Relaxed structures: Ga2AlBN4

In Ga2AlBN4, every N atom was replaced by P, As or Sb. Each began in the structure of Ga2AlBN4, and the atoms and the lattice relaxed within its symmetry.

Ga2AlBP4 (Pm), relaxed in PBE (VASP):
{"group": "Pm", "cell": {"a": 6.148, "b": 3.694, "c": 6.463, "beta": 90.17}, "sites": [["Al", "1a", 0.0014, 0, 0.6794], ["B", "1b", 0.4986, 0.5, 0.8386], ["Ga", "1a", 0.4966, 0, 0.3325], ["Ga", "1b", 0.9969, 0.5, 0.1527], ["P", "1a", 0.1131, 0, 0.3372], ["P", "1a", 0.6094, 0, 0.6982], ["P", "1b", 0.1712, 0.5, 0.8316], ["P", "1b", 0.6128, 0.5, 0.1298]]}
